Crystal record: GeGa2Se2Te2 (I-4m2)

This crystal was derived from GeBi2Se2Te2 (I-4m2; itself made from GeSb2Te4 by substitution) by replacing Bi by Sc, then replacing Sc by Ga.

Structure relaxed by r2SCAN in the program VASP. Also run on that structure: PBEsol (GPAW). Relaxed separately: LDA (VASP) and the machine-learned potential SevenNet-0.

Computing times, on virtual CPUs of a shared server
Method | k-points | One run
r2SCAN (VASP) | 9×9×9 | not given
r2SCAN (GPAW) | 9×9×9 | 3.4 min on 8 CPUs
LDA (VASP) | 9×9×9 | not given
PBEsol (GPAW) | 9×9×9 | 3.1 min on 2 CPUs
SevenNet-0 | n/a | under 1 s on 1 CPU
One run is the wall time to compute the 7-atom cell from scratch, at fixed geometry with those k-points, plus any analysis of its bands, orbitals and charges, which differs between methods.

A machine-learned potential finds that this structure, once disturbed, distorts and gains at least 196 meV per atom. The density of states is a broadened average over interpolated bands, and can be 20% or more from the value at the Fermi level itself.

The crystal is tetragonal (I-4m2). Its primitive cell in POSCAR format:
GeGa2Se2Te2
1.0
-2.8802 2.8802 5.2029
2.8802 -2.8802 5.2029
2.8802 2.8802 -5.2029
Ge Se Te Ga
1 2 2 2
Direct
0 0 0
0.2537 0.2537 0
0.7463 0.7463 0
0.5049 0.0049 0.5
0.9951 0.4951 0.5
0.5 0.5 0
0.25 0.75 0.5

At 0 K, SevenNet-0 finds it unstable, with imaginary vibration at the zone centre (down to 119i cm⁻¹).

Property | r2SCAN | LDA | SevenNet-0 | PBEsol
Formation energy (eV/atom) | −0.143 | −0.133 | −0.141 | n/a
Volume per atom (Å³) | 24.66 | 23.30 | 26.00 | n/a
Density of states at E_F (states/eV per atom) | 0.36 | 0.45 | n/a | 0.45

It has no band gap in r2SCAN, and the states at the Fermi level are mainly Se p and Te p.